Crystal record: ZrV2Te4 (C2/m)

This crystal was derived from TiV2Te4 (C2/m) by replacing Ti by Zr.

How was it computed?
We optimised the atoms and lattice with plane-wave PBEsol in VASP, keeping the symmetry. We then ran r2SCAN (VASP) on the result. For comparison we relaxed it with the machine-learned potential PET-OMat-S.

Computing times, on virtual CPUs of a shared Intel Xeon server
Method | k-points | One run
PBEsol (VASP) | 10×7×10 | not given
r2SCAN (VASP) | 10×7×10 | not given
PET-OMat-S | n/a | under 1 s on 1 CPU
PBEsol+DMFT (w2dynamics) | 8×6×8 | 9.5 min on 8 CPUs
One run is the wall time to compute the 7-atom cell from scratch, at fixed geometry with those k-points, plus any analysis of its bands, orbitals and charges, which differs between methods. DMFT's k-points and times are for primitive cells, which can have fewer atoms, and one run covers its bands and all the iterations of its loop.

The density of states is a broadened average over interpolated bands, and can be 20% or more from the value at the Fermi level itself. Bulk ZrV2Te4 was computed with parallel spins. At its relaxed geometry under PBEsol, one antiparallel start ends about 50 meV per magnetic atom lower, so the moment, gap and stability given are not the ground state's.

Where are the atoms?
The crystal is monoclinic (C2/m). Its primitive cell in extended XYZ format, in Å:
7
Lattice="0 3.9679 0 -3.5271 0 6.0616 7.0482 -1.9839 0.0668" pbc="T T T"
Zr 0 0 0
V 2.674 0 1.334
V 0.847 1.984 4.795
Te -1.013 0 4.692
Te 4.534 1.984 1.437
Te 2.68 0 4.182
Te 0.841 1.984 1.947

What does the calculation predict?
Property | PBEsol | PET-OMat-S | r2SCAN
Formation energy (eV/atom) | −0.474 | −0.513 | n/a
Spin moment per atom (μB) | 0.56 | n/a | 0.68
Volume per atom (Å³) | 24.35 | 26.27 | n/a
Bulk modulus (GPa) | n/a | 46 | n/a
Density of states at E_F (states/eV per atom) | 0.76 | n/a | 0.54

It has no band gap in PBEsol, and the states at the Fermi level are mainly V d. Dynamical mean-field theory (PBEsol+DMFT in w2dynamics; U = 4.9 eV and J = 0.64 eV on V d; a static U of 2 eV on Te p) describes the paramagnet at 600 K. Such results depend on U and J, and some true Mott insulators stay metals. The paramagnet is a bad metal, in which d electrons of V scatter too strongly to form quasiparticles, so it has no mass enhancement. It has unscreened d moments of up to 2.7 μB.

What is known of its stability?
At 0 K, PET-OMat-S finds no imaginary vibration in a supercell of 14 atoms.